Relaxed structures: NiGe

In NiGe, every Ni atom was replaced by Co, Pd or Pt. Each began in the structure of NiGe, and the atoms and the lattice relaxed within its symmetry.

CoGe (Pnma), relaxed in PBEsol (GPAW):
{"group": "Pnma", "cell": {"a": 5.378, "b": 3.134, "c": 6.049}, "sites": [["Co", "4c", 0.0046, 0.25, 0.8002], ["Ge", "4c", 0.1955, 0.25, 0.4324]]}

PtGe (Pnma), held on the lattice of NiGe, relaxed in PBEsol (GPAW):
{"group": "Pnma", "cell": {"a": 5.321, "b": 3.442, "c": 5.735}, "sites": [["Ge", "4c", 0.1699, 0.25, 0.4142], ["Pt", "4c", 0.0149, 0.25, 0.8177]]}
